Relaxed structures: V3GaC

Films of V3GaC with (110) faces were cut to different thicknesses. Each has the bulk's composition, and bare surfaces. Indices refer to the conventional cell of the ordered crystal (Cmcm). The in-plane lattice was held at the bulk's, and all atoms relaxed.

The (110) surface of V3GaC (Cmcm), 5.7 Å film, relaxed in r2SCAN:
20
Lattice="7.9433 0 0 0 5.2976 0 0 0 17.9407" pbc="T T F"
Ga 1.986 3.374 6.671
V 4.307 4.433 6.835
V 7.608 4.433 6.835
C 3.993 0.857 7.473
C 7.922 0.857 7.473
V 1.986 0.603 7.692
V 5.957 1.187 7.71
Ga 5.957 3.609 8.421
V 0.323 2.532 8.455
V 3.649 2.532 8.455
Ga 1.986 4.184 9.52
V 4.294 5.261 9.486
V 7.621 5.261 9.486
V 1.986 1.308 10.231
V 5.957 1.892 10.248
C 0.022 1.639 10.468
C 3.95 1.639 10.468
V 0.336 3.36 11.106
V 3.636 3.36 11.106
Ga 5.957 4.419 11.27

The (110) surface of V3GaC (Cmcm), 5.7 Å film, relaxed in PBEsol:
20
Lattice="7.9143 0 0 0 5.2636 0 0 0 17.9407" pbc="T T F"
Ga 1.979 3.333 6.705
V 4.302 4.394 6.853
V 7.569 4.394 6.853
C 3.975 0.86 7.47
C 7.897 0.86 7.47
V 1.979 0.599 7.68
V 5.936 1.173 7.706
Ga 5.936 3.581 8.445
V 0.31 2.505 8.487
V 3.647 2.505 8.487
Ga 1.979 4.162 9.496
V 4.268 5.238 9.454
V 7.604 5.238 9.454
V 1.979 1.306 10.235
V 5.936 1.881 10.261
C 0.018 1.62 10.471
C 3.939 1.62 10.471
V 0.345 3.349 11.088
V 3.612 3.349 11.088
Ga 5.936 4.409 11.236

The (110) surface of V3GaC (Cmcm), 8.5 Å film, relaxed in r2SCAN:
30
Lattice="7.9433 0 0 0 5.2976 0 0 0 20.7736" pbc="T T F"
Ga 1.986 3.311 6.638
V 4.254 4.441 6.837
V 7.661 4.441 6.837
C 0.002 0.898 7.444
C 3.97 0.898 7.444
V 1.986 0.443 7.684
V 5.957 1.136 7.708
Ga 5.957 3.594 8.373
V 0.369 2.537 8.498
V 3.603 2.537 8.498
V 4.269 0.011 9.376
V 7.646 0.011 9.376
Ga 1.986 4.149 9.68
V 5.957 1.997 10.325
V 1.986 1.331 10.449
C 0 1.664 10.387
C 3.972 1.664 10.387
Ga 5.957 4.476 11.094
V 0.297 3.316 11.397
V 3.675 3.316 11.397
V 4.34 0.79 12.276
V 7.575 0.79 12.276
Ga 1.986 5.031 12.401
V 1.986 2.191 13.066
V 5.957 2.885 13.09
C 3.973 2.43 13.33
C 7.942 2.43 13.33
V 0.282 4.184 13.937
V 3.689 4.184 13.937
Ga 5.957 0.017 14.135

The (110) surface of V3GaC (Cmcm), 8.5 Å film, relaxed in PBEsol:
30
Lattice="7.9143 0 0 0 5.2636 0 0 0 20.7736" pbc="T T F"
Ga 1.979 3.289 6.706
V 4.275 4.425 6.854
V 7.597 4.425 6.854
C 0.009 0.911 7.45
C 3.948 0.911 7.45
V 1.979 0.456 7.718
V 5.936 1.153 7.678
Ga 5.936 3.576 8.414
V 0.348 2.524 8.539
V 3.609 2.524 8.539
V 4.234 0.016 9.366
V 7.638 0.016 9.366
Ga 1.979 4.123 9.705
V 5.936 1.958 10.324
C 0 1.653 10.387
C 3.957 1.653 10.387
V 1.979 1.348 10.45
Ga 5.936 4.446 11.069
V 0.277 3.29 11.407
V 3.681 3.29 11.407
V 4.305 0.782 12.235
V 7.566 0.782 12.235
Ga 1.979 4.993 12.36
V 1.979 2.152 13.096
V 5.936 2.849 13.055
C 3.966 2.395 13.323
C 7.906 2.395 13.323
V 0.318 4.144 13.92
V 3.639 4.144 13.92
Ga 5.936 0.016 14.067

The (110) surface of V3GaC (Cmcm), 11.3 Å film, relaxed in r2SCAN:
40
Lattice="7.9433 0 0 0 5.2976 0 0 0 23.6066" pbc="T T F"
Ga 1.986 3.307 6.65
V 4.246 4.434 6.847
V 7.668 4.434 6.847
C 0.005 0.9 7.435
C 3.967 0.9 7.435
V 1.986 0.451 7.674
V 5.957 1.141 7.679
Ga 5.957 3.591 8.361
V 0.356 2.521 8.51
V 3.616 2.521 8.51
V 4.27 0.008 9.358
V 7.645 0.008 9.358
Ga 1.986 4.136 9.652
V 5.957 2.014 10.315
C 0.008 1.68 10.388
C 3.963 1.68 10.388
V 1.986 1.26 10.48
Ga 5.957 4.472 11.108
V 0.333 3.34 11.405
V 3.639 3.34 11.405
V 4.304 0.819 12.201
V 7.611 0.819 12.201
Ga 1.986 4.985 12.498
V 5.957 2.899 13.126
C 3.98 2.479 13.219
C 7.935 2.479 13.219
V 1.986 2.145 13.292
Ga 5.957 0.023 13.955
V 0.298 4.151 14.248
V 3.673 4.151 14.248
V 4.327 1.638 15.097
V 7.588 1.638 15.097
Ga 1.986 0.568 15.245
V 1.986 3.018 15.927
V 5.957 3.708 15.933
C 3.977 3.259 16.172
C 7.938 3.259 16.172
V 0.275 5.022 16.76
V 3.697 5.022 16.76
Ga 5.957 0.852 16.957

The (110) surface of V3GaC (Cmcm), 11.3 Å film, relaxed in PBEsol:
40
Lattice="7.9143 0 0 0 5.2636 0 0 0 23.6066" pbc="T T F"
Ga 1.979 3.288 6.721
V 4.271 4.415 6.873
V 7.6 4.415 6.873
C 0.012 0.91 7.447
C 3.945 0.91 7.447
V 1.979 0.465 7.714
V 5.936 1.157 7.659
Ga 5.936 3.572 8.42
V 0.339 2.508 8.553
V 3.619 2.508 8.553
V 4.239 0.023 9.358
V 7.633 0.023 9.358
Ga 1.979 4.106 9.68
V 5.936 1.968 10.333
C 0.012 1.675 10.396
C 3.945 1.675 10.396
V 1.979 1.259 10.495
Ga 5.936 4.447 11.095
V 0.315 3.322 11.418
V 3.643 3.322 11.418
V 4.272 0.81 12.189
V 7.6 0.81 12.189
Ga 1.979 4.949 12.512
V 5.936 2.873 13.112
C 3.969 2.458 13.211
C 7.902 2.458 13.211
V 1.979 2.165 13.273
Ga 5.936 0.026 13.926
V 0.281 4.109 14.248
V 3.676 4.109 14.248
V 4.296 1.624 15.053
V 7.576 1.624 15.053
Ga 1.979 0.56 15.186
V 1.979 2.975 15.947
V 5.936 3.667 15.893
C 3.969 3.223 16.159
C 7.903 3.223 16.159
V 0.314 4.981 16.734
V 3.643 4.981 16.734
Ga 5.936 0.845 16.886
